Relaxed structures: Sr2MnSi2O7

One point defect at a time was put into Sr2MnSi2O7: O vacancy (site 1 of 3); Si vacancy; Si-on-Mn antisite. The perfect cell has 48 atoms. Its lattice was held, and the atoms relaxed.

Sr2MnSi2O7 (P-421m), spin-polarized, relaxed in r2SCAN:
{"group": "P-42_1m", "cell": {"a": 8.134, "c": 5.155}, "sites": [["Mn", "2a", 0, 0, 0], ["O", "2c", 0, 0.5, 0.1655], ["O", "4e", 0.1396, 0.3604, 0.7493], ["O", "8f", 0.0786, 0.1955, 0.2066], ["Si", "4e", 0.1368, 0.3632, 0.0599], ["Sr", "4e", 0.1665, 0.6665, 0.5063]]}

A neutral O vacancy (site 1 of 3) in Sr2MnSi2O7 (P-421m), 48-atom cell, spin-polarized, relaxed in r2SCAN:
{"group": "Imm2", "cell": {"a": 11.504, "b": 11.504, "c": 10.311}, "sites": [["Mn", "8e", 0.2456, 0.2552, 0.7548], ["O", "2a", 0, 0, 0.1626], ["O", "2a", 0, 0, 0.6674], ["O", "2b", 0, 0.5, 0.3316], ["O", "4c", 0.1368, 0, 0.8781], ["O", "4c", 0.1379, 0, 0.3735], ["O", "4d", 0, 0.3611, 0.1238], ["O", "4d", 0, 0.3655, 0.6207], ["O", "8e", 0.1124, 0.3331, 0.8516], ["O", "8e", 0.1136, 0.3074, 0.3512], ["O", "8e", 0.1907, 0.1137, 0.1451], ["O", "8e", 0.1908, 0.1142, 0.6522], ["Si", "4c", 0.1358, 0, 0.723], ["Si", "4c", 0.1359, 0, 0.2177], ["Si", "4d", 0, 0.3627, 0.2791], ["Si", "4d", 0, 0.3908, 0.7751], ["Sr", "4c", 0.1664, 0.5, 0.5019], ["Sr", "4c", 0.1691, 0.5, 0.0079], ["Sr", "4d", 0, 0.1678, 0.498], ["Sr", "4d", 0, 0.1727, 0.9936]]}

A neutral O vacancy (site 1 of 3) in Sr2MnSi2O7 (P-421m), 48-atom cell, spin-polarized, relaxed in PBEsol:
{"group": "Imm2", "cell": {"a": 11.444, "b": 11.444, "c": 10.267}, "sites": [["Mn", "8e", 0.2452, 0.2552, 0.7552], ["O", "2a", 0, 0, 0.161], ["O", "2a", 0, 0, 0.6659], ["O", "2b", 0, 0.5, 0.3328], ["O", "4c", 0.1364, 0, 0.8802], ["O", "4c", 0.1375, 0, 0.3757], ["O", "4d", 0, 0.3613, 0.1216], ["O", "4d", 0, 0.3656, 0.6186], ["O", "8e", 0.1132, 0.3325, 0.8522], ["O", "8e", 0.1144, 0.306, 0.3517], ["O", "8e", 0.1921, 0.1146, 0.1447], ["O", "8e", 0.1922, 0.1151, 0.6516], ["Si", "4c", 0.1366, 0, 0.7237], ["Si", "4c", 0.1367, 0, 0.2186], ["Si", "4d", 0, 0.3619, 0.2783], ["Si", "4d", 0, 0.3908, 0.7744], ["Sr", "4c", 0.1664, 0.5, 0.5019], ["Sr", "4c", 0.1691, 0.5, 0.0076], ["Sr", "4d", 0, 0.1678, 0.4981], ["Sr", "4d", 0, 0.1727, 0.9935]]}

A neutral Si vacancy in Sr2MnSi2O7 (P-421m), 48-atom cell, spin-polarized, relaxed in r2SCAN:
47
Lattice="0 -8.1342 5.1553 8.1342 0 5.1553 -8.1342 0 5.1553" pbc="T T T"
O -1.179 -2.888 3.75
O 3.239 -2.518 4.282
O 1.612 -0.463 4.257
O 4.177 -0.11 4.406
Si -5.146 -1.104 4.975
Si 2.939 -1.073 4.986
Si 1.122 -5.189 5.237
Mn -4.081 -4.06 5.26
Si -1.096 -2.971 5.343
O 0.031 -4.098 5.826
O 0.737 -6.646 5.86
O 2.579 -4.805 5.86
O 5.487 -3.237 5.962
O 7.304 -1.42 5.962
O -2.448 -3.437 6.136
O -0.63 -1.619 6.136
O -2.97 -7.013 6.58
O -5.038 -4.44 6.635
O -5.084 -1.135 6.569
O 2.946 -1.097 6.58
Sr -6.734 -2.861 7.603
Sr -2.704 -1.363 7.652
Sr 5.356 -1.289 7.671
Sr 2.669 -6.736 7.755
Sr -1.203 -5.376 7.871
Sr 1.309 -2.864 7.871
O 1.096 -5.163 8.312
O -7.037 -5.165 8.795
O -1.153 -2.914 8.897
O -1.619 -7.59 9.366
O 6.586 -7.306 9.437
O 4.531 -5.679 9.413
O 3.523 -2.448 9.366
O -4.207 -7.995 9.508
O -3.216 -5.56 9.534
O 1.493 -0.852 9.534
Si -2.963 -7.055 10.131
Si 5.14 -7.006 10.141
Mn -4.068 -4.03 10.194
Mn -0.007 -8.12 10.415
Si -1.124 -2.943 10.509
O -0.112 -3.955 11.199
O -2.932 -7.117 11.724
O 0.373 -7.164 11.791
Sr 2.627 -6.694 12.636
Sr -1.206 -5.467 12.758
Mn -0.037 -8.133 15.35

A neutral Si vacancy in Sr2MnSi2O7 (P-421m), 48-atom cell, spin-polarized, relaxed in PBEsol:
47
Lattice="0 -8.0925 5.1334 8.0925 0 5.1334 -8.0925 0 5.1334" pbc="T T T"
O -1.173 -2.873 3.703
O 1.586 -0.428 4.236
O 3.179 -2.519 4.274
O 4.166 -0.12 4.376
Si -5.111 -1.116 4.955
Si 2.908 -1.059 4.976
Si 1.119 -5.165 5.215
Mn -4.066 -4.025 5.254
Si -1.103 -2.943 5.301
O 0.748 -6.633 5.839
O 2.587 -4.794 5.839
O 0.022 -4.068 5.815
O 5.439 -3.201 5.92
O 7.247 -1.393 5.92
O -2.464 -3.397 6.109
O -0.65 -1.582 6.109
O -2.971 -6.972 6.577
O -4.986 -4.437 6.639
O -5.033 -1.16 6.554
O 2.926 -1.075 6.577
Sr -6.69 -2.858 7.569
Sr -2.691 -1.355 7.624
Sr 5.325 -1.278 7.622
Sr 2.644 -6.69 7.733
Sr -1.184 -5.356 7.838
Sr 1.31 -2.863 7.838
O 1.085 -5.131 8.265
O -7.008 -5.131 8.743
O -1.132 -2.914 8.827
O -1.596 -7.57 9.292
O 3.524 -2.45 9.292
O 6.565 -7.225 9.408
O 4.474 -5.633 9.369
O -4.197 -7.942 9.455
O -3.16 -5.515 9.505
O 1.468 -0.887 9.505
Si -2.93 -7.027 10.088
Si 5.105 -6.955 10.109
Mn -4.049 -4.008 10.135
Mn -0.021 -8.072 10.387
Si -1.118 -2.928 10.448
O -0.106 -3.94 11.164
O -2.886 -7.106 11.688
O 0.391 -7.153 11.773
Sr 2.621 -6.667 12.599
Sr -1.188 -5.449 12.702
Mn -0.038 -8.09 15.269

A neutral Si-on-Mn antisite in Sr2MnSi2O7 (P-421m), 48-atom cell, spin-polarized, relaxed in r2SCAN:
{"group": "I-4", "cell": {"a": 11.504, "c": 10.311}, "sites": [["Mn", "2b", 0, 0, 0.5], ["Mn", "4f", 0, 0.5, 0.0476], ["O", "8g", 0.0423, 0.3597, 0.5749], ["O", "8g", 0.0504, 0.3348, 0.0914], ["O", "8g", 0.0537, 0.1079, 0.0851], ["O", "8g", 0.0783, 0.1351, 0.5947], ["O", "8g", 0.1115, 0.2299, 0.8626], ["O", "8g", 0.1211, 0.2403, 0.3618], ["O", "8g", 0.2234, 0.7534, 0.9253], ["Si", "2a", 0, 0, 0], ["Si", "8g", 0.1123, 0.2299, 0.0169], ["Si", "8g", 0.1178, 0.2524, 0.5172], ["Sr", "8g", 0.076, 0.7489, 0.735], ["Sr", "8g", 0.089, 0.7399, 0.2582]]}

A neutral Si-on-Mn antisite in Sr2MnSi2O7 (P-421m), 48-atom cell, spin-polarized, relaxed in PBEsol:
{"group": "I-4", "cell": {"a": 11.444, "c": 10.267}, "sites": [["Mn", "2b", 0, 0, 0.5], ["Mn", "4f", 0, 0.5, 0.0483], ["O", "8g", 0.0404, 0.3605, 0.5752], ["O", "8g", 0.0502, 0.11, 0.0872], ["O", "8g", 0.0503, 0.3381, 0.094], ["O", "8g", 0.0784, 0.1343, 0.595], ["O", "8g", 0.1105, 0.232, 0.8614], ["O", "8g", 0.1216, 0.2414, 0.3597], ["O", "8g", 0.2225, 0.7538, 0.9238], ["Si", "2a", 0, 0, 0], ["Si", "8g", 0.1111, 0.2317, 0.017], ["Si", "8g", 0.1174, 0.2529, 0.5165], ["Sr", "8g", 0.0761, 0.7502, 0.7335], ["Sr", "8g", 0.0894, 0.7405, 0.2586]]}
